Relaxed structures: ScZrIn

The outermost plane of In on both faces of a (100) film of ScZrIn was replaced by Ga, Tl or Pb. The film has 15 atoms in its cell. They relaxed, at the in-plane lattice that an earlier step gave it.

A (100) film of ScZrIn, about 8 Å thick, relaxed in PBEsol (our DFT code):
15
Lattice="12.2835 0 0 0 3.2881 0 0 0 19.5769" pbc="T T F"
Sc 6.308 1.644 6.446
In 10.205 1.644 6.61
Zr 1.985 1.644 6.738
In 4.214 0 7.909
Zr 8.109 0 8.152
Sc 12.231 0 8.218
Zr 2.239 1.644 9.788
Sc 6.054 1.644 9.788
In 10.153 1.644 9.788
Zr 8.109 0 11.425
Sc 12.231 0 11.359
In 4.214 0 11.668
Zr 1.985 1.644 12.839
In 10.205 1.644 12.967
Sc 6.308 1.644 13.131

A (100) film of ScZrIn, about 8 Å thick, relaxed in r2SCAN (VASP):
15
Lattice="12.2835 0 0 0 3.2881 0 0 0 19.5769" pbc="T T F"
Sc 6.291 1.644 6.386
In 10.252 1.644 6.527
Zr 1.951 1.644 6.625
In 4.185 0 7.859
Zr 8.135 0 8.1
Sc 12.243 0 8.176
Zr 2.213 1.644 9.788
Sc 6.057 1.644 9.788
In 10.168 1.644 9.788
Sc 12.243 0 11.401
Zr 8.135 0 11.477
In 4.185 0 11.718
Zr 1.951 1.644 12.952
In 10.252 1.644 13.05
Sc 6.291 1.644 13.191

A (100) film of ScZrIn, about 8 Å thick, with Ga for the outermost In, relaxed in PBEsol (our DFT code):
15
Lattice="12.2835 0 0 0 3.2881 0 0 0 19.6864" pbc="T T F"
Sc 6.225 1.644 6.502
Zr 2.038 1.644 6.895
Ga 10.196 1.644 6.883
In 4.255 0 8.111
Zr 8.181 0 8.075
Sc 12.125 0 8.241
Zr 2.201 1.644 9.843
Sc 6.255 1.644 9.843
In 10.056 1.644 9.843
Sc 12.125 0 11.445
In 4.255 0 11.575
Zr 8.181 0 11.612
Zr 2.038 1.644 12.792
Ga 10.196 1.644 12.804
Sc 6.225 1.644 13.185

A (100) film of ScZrIn, about 8 Å thick, with Ga for the outermost In, relaxed in r2SCAN (VASP):
15
Lattice="12.2835 0 0 0 3.2881 0 0 0 19.6864" pbc="T T F"
Sc 6.209 1.644 6.45
Zr 2.029 1.644 6.747
Ga 10.219 1.644 6.826
Zr 8.199 0 8.048
In 4.218 0 8.066
Sc 12.161 0 8.169
Zr 2.149 1.644 9.843
Sc 6.227 1.644 9.843
In 10.105 1.644 9.843
Sc 12.161 0 11.518
In 4.218 0 11.62
Zr 8.199 0 11.638
Zr 2.029 1.644 12.939
Ga 10.219 1.644 12.86
Sc 6.209 1.644 13.237

A (100) film of ScZrIn, about 8 Å thick, with Tl for the outermost In, relaxed in PBEsol (our DFT code):
15
Lattice="12.2835 0 0 0 3.2881 0 0 0 19.6864" pbc="T T F"
Sc 6.253 1.644 6.511
Tl 10.244 1.644 6.586
Zr 2.004 1.644 6.805
In 4.211 0 8.018
Zr 8.117 0 8.17
Sc 12.222 0 8.262
Zr 2.216 1.644 9.843
Sc 6.102 1.644 9.843
In 10.131 1.644 9.843
Sc 12.222 0 11.425
Zr 8.117 0 11.516
In 4.211 0 11.669
Zr 2.004 1.644 12.881
Tl 10.244 1.644 13.101
Sc 6.253 1.644 13.176

A (100) film of ScZrIn, about 8 Å thick, with Tl for the outermost In, relaxed in r2SCAN (VASP):
15
Lattice="12.2835 0 0 0 3.2881 0 0 0 19.6864" pbc="T T F"
Sc 6.232 1.644 6.442
Tl 10.29 1.644 6.513
Zr 1.979 1.644 6.696
In 4.188 0 7.969
Zr 8.132 0 8.118
Sc 12.237 0 8.222
Zr 2.198 1.644 9.843
Sc 6.099 1.644 9.843
In 10.139 1.644 9.843
Sc 12.237 0 11.465
Zr 8.132 0 11.568
In 4.188 0 11.717
Zr 1.979 1.644 12.991
Sc 6.232 1.644 13.244
Tl 10.29 1.644 13.173

A (100) film of ScZrIn, about 8 Å thick, with Pb for the outermost In, relaxed in PBEsol (our DFT code):
15
Lattice="12.2835 0 0 0 3.2881 0 0 0 19.6864" pbc="T T F"
Sc 6.613 1.644 6.351
Pb 9.986 1.644 6.521
Zr 2.068 1.644 7.014
In 4.436 0 7.686
Sc 12.116 0 8.28
Zr 7.943 0 8.379
Zr 2.346 1.644 9.843
Sc 5.784 1.644 9.843
In 10.097 1.644 9.843
Zr 7.943 0 11.307
Sc 12.116 0 11.406
In 4.436 0 12
Zr 2.068 1.644 12.672
Pb 9.986 1.644 13.165
Sc 6.613 1.644 13.335

A (100) film of ScZrIn, about 8 Å thick, with Pb for the outermost In, relaxed in r2SCAN (VASP):
15
Lattice="12.2835 0 0 0 3.2881 0 0 0 19.6864" pbc="T T F"
Sc 6.35 1.644 6.434
Pb 10.182 1.644 6.419
Zr 1.992 1.644 6.669
In 4.213 0 7.881
Sc 12.245 0 8.227
Zr 8.1 0 8.259
Zr 2.198 1.644 9.843
Sc 5.97 1.644 9.843
In 10.217 1.644 9.843
Zr 8.1 0 11.428
Sc 12.245 0 11.459
In 4.213 0 11.805
Zr 1.992 1.644 13.017
Sc 6.35 1.644 13.252
Pb 10.182 1.644 13.267
